Relaxed structures: FeCoTe2

Biaxial strain was applied to FeCoTe2 in the (001) plane. Positive strain is tensile. Indices refer to the conventional cell of the ordered crystal (Imm2). On the hexagonal axes of the simpler crystal in which Fe and Co aren't told apart, (001) is of the type {10-10}. The atoms and the rest of the lattice relaxed, so that the only stress is the imposed one.

FeCoTe2 (Imm2), -1.2% biaxial strain in the (001) plane, spin-polarized, relaxed in PBEsol:
{"group": "Imm2", "cell": {"a": 3.887, "b": 10.079, "c": 6.887}, "sites": [["Co", "4d", 0, 0.3703, 0.9981], ["Fe", "4d", 0, 0.1173, 0.0018], ["Te", "2a", 0, 0, 0.6591], ["Te", "2b", 0, 0.5, 0.6776], ["Te", "4d", 0, 0.2534, 0.3318]]}

FeCoTe2 (Imm2), +1.2% biaxial strain in the (001) plane, spin-polarized, relaxed in PBEsol:
{"group": "Imm2", "cell": {"a": 3.981, "b": 10.324, "c": 6.754}, "sites": [["Co", "4d", 0, 0.3702, 0.9973], ["Fe", "4d", 0, 0.1162, 0.0025], ["Te", "2a", 0, 0, 0.6563], ["Te", "2b", 0, 0.5, 0.6751], ["Te", "4d", 0, 0.2531, 0.3346]]}

FeCoTe2 (Imm2), +2.4% biaxial strain in the (001) plane, spin-polarized, relaxed in PBEsol:
{"group": "Imm2", "cell": {"a": 4.028, "b": 10.446, "c": 6.694}, "sites": [["Co", "4d", 0, 0.3701, 0.9968], ["Fe", "4d", 0, 0.1156, 0.0029], ["Te", "2a", 0, 0, 0.6549], ["Te", "2b", 0, 0.5, 0.6739], ["Te", "4d", 0, 0.253, 0.3358]]}

FeCoTe2 (Imm2), +2.4% biaxial strain in the (001) plane, other dimensions held, spin-polarized, relaxed in PBEsol:
{"group": "Imm2", "cell": {"a": 4.028, "b": 10.446, "c": 6.821}, "sites": [["Co", "4d", 0, 0.3696, 0.9967], ["Fe", "4d", 0, 0.1154, 0.0029], ["Te", "2a", 0, 0, 0.6555], ["Te", "2b", 0, 0.5, 0.6766], ["Te", "4d", 0, 0.2532, 0.3344]]}
